Relaxed structures: SnGe3S2Te2

In SnGe3S2Te2, one Ge atom in 12 (next to 1 S) was replaced by Al, Sb or Pb. All runs used one cell of 32 atoms, in which the atoms and the lattice relaxed.

SnGe3S2Te2 (Pm), relaxed in PBEsol:
{"group": "Pm", "cell": {"a": 6.062, "b": 4.036, "c": 8.193, "beta": 97.63}, "sites": [["Ge", "1a", 0.0042, 0, 0.511], ["Ge", "1a", 0.0073, 0, 0.9619], ["Ge", "1b", 0.6022, 0.5, 0.7798], ["S", "1a", 0.3971, 0, 0.0187], ["S", "1b", 0.0029, 0.5, 0.7653], ["Sn", "1b", 0.4472, 0.5, 0.2334], ["Te", "1a", 0.5059, 0, 0.5478], ["Te", "1b", 0.9492, 0.5, 0.2661]]}

Al substituting for Ge (next to 1 S) in SnGe3S2Te2 (Pm), 1 in 12, relaxed in PBEsol:
32
Lattice="5.3038 0 7.8814 -6.0393 8.1351 0.0754 -6.0393 -8.1351 0.0754" pbc="T T T"
S -3.8 -4.249 0.113
S -9.839 0.181 0.188
Sn -3.413 -2.162 1.774
Sn -9.453 -1.905 1.849
Sn -3.475 -6.101 1.97
Sn -3.435 2.034 2.004
Te -0.385 -2.206 2.088
Te -0.482 2.034 2.114
Te -6.424 -1.861 2.163
Te -6.507 2.034 2.215
Ge -0.36 -4.091 4.135
Ge -0.329 -0.234 4.088
Ge -6.368 -3.834 4.164
Ge -6.4 0.023 4.211
Te 2.627 -0.1 4.318
Te -3.412 -3.967 4.393
Te -3.365 0.002 4.436
Te -3.365 4.065 4.436
S -0.181 2.034 5.867
S -0.439 -1.892 6.012
S -0.439 5.959 6.012
Al 2.325 2.034 6.244
S -1.293 -6.101 6.344
Ge -2.831 -1.992 6.322
Ge -2.881 2.034 6.289
Ge -2.831 6.06 6.322
Ge -0.534 0.181 7.529
Ge -0.534 3.887 7.529
Ge 5.135 0.155 7.814
Ge -0.904 -4.223 7.89
S 1.861 0.26 7.883
S 1.861 3.808 7.883

Sb substituting for Ge (next to 1 S) in SnGe3S2Te2 (Pm), 1 in 12, relaxed in PBEsol:
32
Lattice="5.2165 0 8.0009 -6.0705 8.0796 0.1613 -6.0705 -8.0796 0.1613" pbc="T T T"
S -3.652 -4.028 0.241
S -3.698 0.017 0.261
S -3.698 4.023 0.261
S -9.722 -0.012 0.402
Sn -3.561 -6.06 1.984
Sn -3.541 -2.017 1.988
Sn -3.57 2.02 2.036
Sn -3.541 6.057 1.988
Te -0.527 -2.006 2.16
Te -0.547 2.02 2.159
Te -6.598 -2.033 2.322
Te -6.613 2.02 2.345
Ge -0.448 0.01 4.131
Ge -0.448 4.029 4.131
Ge -0.42 -4.037 4.16
Te 2.611 -0.06 4.337
Ge -6.491 -0.003 4.321
Te -3.46 -3.979 4.498
Te -3.457 -0.005 4.564
Te -3.457 4.045 4.564
S -0.63 -2.005 6.264
S -0.627 2.02 6.273
S -0.63 6.045 6.264
S -6.622 2.02 6.384
Sb -3.079 -6.06 6.52
Ge -3.073 -2.011 6.452
Ge -3.092 2.02 6.45
Ge -3.073 6.051 6.452
Ge -0.769 -3.973 7.852
Ge -0.817 0.018 7.856
Ge -0.817 4.022 7.856
Ge -6.84 -0.066 8.013

Pb substituting for Ge (next to 1 S) in SnGe3S2Te2 (Pm), 1 in 12, relaxed in PBEsol:
32
Lattice="5.2169 0 8.0368 -6.0663 8.1173 0.1595 -6.0663 -8.1173 0.1595" pbc="T T T"
S -3.562 -4.032 0.269
S -3.734 0.031 0.284
S -3.734 4.027 0.284
S -9.628 -0.026 0.428
Sn -3.533 -6.088 2.019
Sn -3.54 -2.015 2.014
Sn -3.54 6.074 2.014
Sn -3.565 2.029 2.075
Te -0.522 -2.005 2.178
Te -0.535 2.029 2.164
Te -6.588 -2.054 2.338
Te -6.604 2.029 2.362
Ge -0.41 -4.026 4.177
Ge -0.41 -0.012 4.155
Ge -0.41 4.07 4.155
Te 2.562 -0.055 4.341
Ge -6.477 -0.032 4.337
Te -3.504 -4.003 4.5
Te -3.495 -0.011 4.566
Te -3.495 4.07 4.566
S -0.641 -2.021 6.253
S -0.766 2.029 6.347
S -0.641 6.08 6.253
Ge -3.079 -2.036 6.42
S -6.411 2.029 6.398
Ge -3.3 2.029 6.446
Ge -3.079 6.094 6.42
Pb -3.133 -6.088 6.665
Ge -0.636 -4.086 7.816
Ge -0.833 0.038 7.902
Ge -0.833 4.021 7.902
Ge -6.702 0.027 7.975
